Relaxed structures: Si2GeSn

Films of Si2GeSn with (11-20) faces were cut to different thicknesses. Hydrogen caps every broken bond. The in-plane lattice was held at the bulk's, and all atoms relaxed.

The (11-20) surface of Si2GeSn (P3m1), 4.1 Å film, hydrogen-capped, relaxed in PBE:
16
Lattice="6.8209 0 0 0 7.0897 0 0 0 17.8123" pbc="T T F"
H 3.39 2.597 6.405
H 3.569 6.774 6.633
H 0.129 6.459 6.738
H 6.6 2.997 6.754
Sn 2.944 3.513 7.807
Ge 3.988 5.922 7.862
Si 0.342 3.611 8.007
Si 6.399 5.852 7.999
Si 0.342 0.066 9.805
Si 6.399 2.307 9.813
Ge 3.988 2.377 9.951
Sn 2.944 7.057 10.005
H 0.129 2.914 11.074
H 6.6 6.542 11.058
H 3.569 3.229 11.179
H 3.39 6.142 11.408

The (11-20) surface of Si2GeSn (P3m1), 6.1 Å film, hydrogen-capped, relaxed in PBE:
20
Lattice="6.8209 0 0 0 7.0897 0 0 0 19.859" pbc="T T F"
H 3.328 2.566 6.369
H 3.639 6.784 6.54
H 6.554 3.006 6.819
H 0.186 6.451 6.814
Sn 2.93 3.522 7.762
Ge 3.995 5.924 7.783
Si 0.327 3.598 8.07
Si 6.404 5.861 8.061
Si 0.32 0.035 9.929
Si 6.398 2.332 9.929
Ge 3.962 2.41 9.929
Sn 2.956 7.067 9.929
Si 0.327 3.598 11.789
Si 6.404 5.861 11.798
Sn 2.93 3.522 12.097
Ge 3.995 5.924 12.076
H 6.554 3.006 13.04
H 0.186 6.451 13.045
H 3.639 6.784 13.319
H 3.328 2.566 13.49

The (11-20) surface of Si2GeSn (P3m1), 8.2 Å film, hydrogen-capped, relaxed in PBE:
24
Lattice="6.8209 0 0 0 7.0897 0 0 0 21.9056" pbc="T T F"
H 3.272 2.581 6.288
H 3.691 6.793 6.501
H 6.523 2.998 6.884
H 0.217 6.453 6.881
Sn 2.928 3.524 7.705
Ge 4.001 5.92 7.749
Si 0.336 3.594 8.114
Si 6.4 5.855 8.107
Ge 3.969 2.398 9.859
Sn 2.949 7.068 9.887
Si 0.308 0.017 9.992
Si 6.408 2.34 9.987
Si 0.308 3.562 11.913
Si 6.408 5.885 11.919
Sn 2.949 3.523 12.018
Ge 3.969 5.943 12.047
Si 0.336 0.049 13.791
Si 6.4 2.31 13.798
Ge 4.001 2.375 14.156
Sn 2.928 7.069 14.2
H 0.217 2.908 15.025
H 6.523 6.543 15.022
H 3.691 3.248 15.404
H 3.272 6.126 15.618
